Computed properties of Mn2FeIn3 (P4/mmm)

This crystal was built from Mn2FeAl3 (P4/mmm) by replacing Al by In.

How was it computed?
PBEsol: plane-wave DFT (VASP), gave the structure
r2SCAN: meta-GGA DFT (GPAW), at the PBEsol geometry

Computing times, on virtual CPUs of a shared AMD EPYC server
Method | k-points | One run
PBEsol (VASP) | 10×10×2 | not given
r2SCAN (GPAW) | 10×10×2 | 12 min on 8 CPUs
PBEsol+DMFT (w2dynamics) | 12×12×4 | not given
One run is the wall time to compute the 12-atom cell from scratch, at fixed geometry with those k-points, plus any analysis of its bands, orbitals and charges, which differs between methods. DMFT's k-points and times are for primitive cells, which can have fewer atoms, and one run covers its bands and all the iterations of its loop.

The cell's proportions changed by 23% as it relaxed. A machine-learned potential finds that this structure, once disturbed, distorts and gains at least 5 meV per atom. The formation energy's elemental references include antiferromagnetic fcc Mn. The density of states is a broadened average over interpolated bands, and can be 20% or more from the value at the Fermi level itself. Bulk Mn2FeIn3 was computed with one antiparallel order, which can lower its symmetry. At its relaxed geometry under PBEsol, the parallel order ends about 15 meV per magnetic atom higher, and no other order was tried.

What does the calculation predict?
Method | Formation energy (eV/atom) | Spin moment per atom (μB) | Volume per atom (Å³) | Density of states within 0.4 eV of E_F (states/eV per atom)
PBEsol | 0.248 | 0.37 | 16.18 | 0.84
r2SCAN | n/a | 0.44 | n/a | 0.49

It has no band gap in PBEsol, and the states at the Fermi level are mainly Mn d and Fe d. The machine-learned potential SevenNet-l3i5 has no result, as it relaxes the crystal to another structure. Dynamical mean-field theory (PBEsol+DMFT in w2dynamics; U = 6.6 eV and J = 0.82 eV on Fe d; U = 6 eV and J = 0.76 eV on Mn d) describes the paramagnet at 600 K. Such results depend on U and J. The paramagnet is a bad metal, in which d electrons of Mn scatter too strongly to form quasiparticles, so it has no mass enhancement. It has unscreened d moments of up to 3.2 μB.

What is known of its stability?
In PBEsol it is unstable against its elements.

Where are the atoms?
The crystal is tetragonal (P4/mmm). Its primitive cell in extended XYZ format, in Å:
12
Lattice="-2.9157 0 0 0 -2.9157 0 0 0 22.8449" pbc="T T T"
In -1.458 -1.458 5.711
In -1.458 -1.458 1.864
In -1.458 -1.458 9.558
In -1.458 -1.458 17.134
In -1.458 -1.458 13.291
In -1.458 -1.458 20.976
Mn 0 0 3.788
Mn 0 0 7.635
Mn 0 0 15.201
Mn 0 0 19.067
Fe 0 0 22.842
Fe 0 0 11.426